Mn6Ga2C (Fm-3m)

Mn6Ga2C was modelled from V6Ga2C (Immm) by replacing V by Mn.

GPAW relaxed the cell in PBEsol, with GPAW's PBE PAW data sets, plane waves to 550 eV, Gaussian smearing of 0.1 eV. A copy was also relaxed with the machine-learned potential PET-OMat-S, r2SCAN (VASP) and optPBE-vdW (VASP).

Computing times, on virtual CPUs of a shared Intel Xeon server
Method | k-points | One run
PBEsol (GPAW) | 8×8×8 | 2.6 min on 8 CPUs
optPBE-vdW (VASP) | 8×8×8 | not given
r2SCAN (VASP) | 8×8×8 | not given
PET-OMat-S | n/a | under 1 s on 1 CPU
One run is the wall time to compute the 9-atom cell from scratch, at fixed geometry with those k-points, plus any analysis of its bands, orbitals and charges, which differs between methods.

The formation energy's elemental references include diamond-cubic C and antiferromagnetic fcc Mn. optPBE-vdW is a nonlocal van der Waals functional whose exchange was fitted to molecular dimers. The density of states is a broadened average over interpolated bands, and can be 20% or more from the value at the Fermi level itself. The spins were started parallel, and another order may lie lower.

data_Mn6Ga2C
_symmetry_space_group_name_H-M 'Fm-3m'
_symmetry_Int_Tables_number 225
_cell_length_a 7.411
_cell_length_b 7.411
_cell_length_c 7.411
_cell_angle_alpha 90
_cell_angle_beta 90
_cell_angle_gamma 90
loop_
_atom_site_label
_atom_site_fract_x
_atom_site_fract_y
_atom_site_fract_z
C1 0 0 0
Mn1 0 0 0.2599
Ga1 0.25 0.25 0.25

Property | Method and value
Formation energy (eV/atom) | PBEsol gives −0.109, PET-OMat-S gives −0.136, optPBE-vdW gives −0.112
Spin moment per atom (μB) | PBEsol gives 1.26, r2SCAN gives 1.84, optPBE-vdW gives 1.31
Volume per atom (Å³) | PBEsol gives 11.31, PET-OMat-S gives 11.42, optPBE-vdW gives 11.74
Bulk modulus (GPa) | PET-OMat-S gives 94
Density of states at E_F (states/eV per atom) | PBEsol gives 0.67, r2SCAN gives 0.60, optPBE-vdW gives 0.62

It has no band gap in PBEsol, and the states at the Fermi level are mainly Mn d.

At 0 K, PET-OMat-S finds no imaginary vibration in a supercell of 72 atoms.